Relaxed structures: InAlO3

In InAlO3 at 3 GPa, every Al atom was replaced by Sc or Ga. Each began in the structure of InAlO3, and the atoms and the lattice relaxed at 3 GPa within its symmetry.

InScO3 (P63/mmc), at 3 GPa, relaxed in PBEsol (VASP):
{"group": "P6_3/mmc", "cell": {"a": 3.414, "c": 12.439}, "sites": [["In", "2a", 0, 0, 0], ["O", "2b", 0, 0, 0.25], ["O", "4f", "1/3", "2/3", 0.5816], ["Sc", "2d", "1/3", "2/3", 0.75]]}
